Computed properties of Co4Pd5 (I4/mmm)

This crystal was built from Co4Ni5 (I4/mmm) by replacing Ni by Pd.

We optimised the atoms and lattice with plane-wave PBEsol in VASP, keeping the symmetry. We then ran r2SCAN (VASP) on the result. For comparison we relaxed it with the machine-learned potential SevenNet-0.

Computing times, on virtual CPUs of a shared AMD EPYC server
Method | k-points | One run
PBEsol (VASP) | 11×11×11 | not given
r2SCAN (VASP) | 11×11×11 | not given
SevenNet-0 | n/a | under 1 s on 1 CPU
PBEsol+DMFT (w2dynamics) | 10×10×10 | 14 min on 16 CPUs
One run is the wall time to compute the 9-atom cell from scratch, at fixed geometry with those k-points, plus any analysis of its bands, orbitals and charges, which differs between methods. DMFT's k-points and times are for primitive cells, which can have fewer atoms, and one run covers its bands and all the iterations of its loop.

The density of states is a broadened average over interpolated bands, and can be 20% or more from the value at the Fermi level itself. Bulk Co4Pd5 was computed with parallel spins. At its relaxed geometry under PBEsol, one antiparallel start ends about 275 meV per magnetic atom higher, and no other order was tried.

data_Co4Pd5
_symmetry_space_group_name_H-M 'I4/mmm'
_symmetry_Int_Tables_number 139
_cell_length_a 7.87
_cell_length_b 7.87
_cell_length_c 3.747
_cell_angle_alpha 90
_cell_angle_beta 90
_cell_angle_gamma 90
loop_
_atom_site_label
_atom_site_fract_x
_atom_site_fract_y
_atom_site_fract_z
Co1 0 0.351 0
Pd1 0 0 0
Pd2 0.3298 0.3298 0

Property | Method and value
Formation energy (eV/atom) | PBEsol gives 0.038, SevenNet-0 gives 0.075
Spin moment per atom (μB) | PBEsol gives 0.97, r2SCAN gives 1.04
Volume per atom (Å³) | PBEsol gives 12.89, SevenNet-0 gives 13.78
Bulk modulus (GPa) | SevenNet-0 gives 155
Density of states at E_F (states/eV per atom) | PBEsol gives 0.87, r2SCAN gives 0.72

It has no band gap in PBEsol, and the states at the Fermi level are mainly Co d and Pd d. The force field EAM disagrees on the bulk modulus, giving 195 GPa. Dynamical mean-field theory (PBEsol+DMFT in w2dynamics; U = 7.3 eV and J = 0.88 eV on Co d; U = 5.1 eV and J = 0.7 eV on Pd d) describes the paramagnet at 600 K. Such results depend on U and J. The paramagnet is a metal whose quasiparticles are damped, so its mass enhancement is rough. It has a mass enhancement of 3.9 and unscreened d moments of up to 1.5 μB.

At 0 K, SevenNet-0 finds no imaginary vibration in a supercell of 72 atoms. In PBEsol it is unstable against its elements.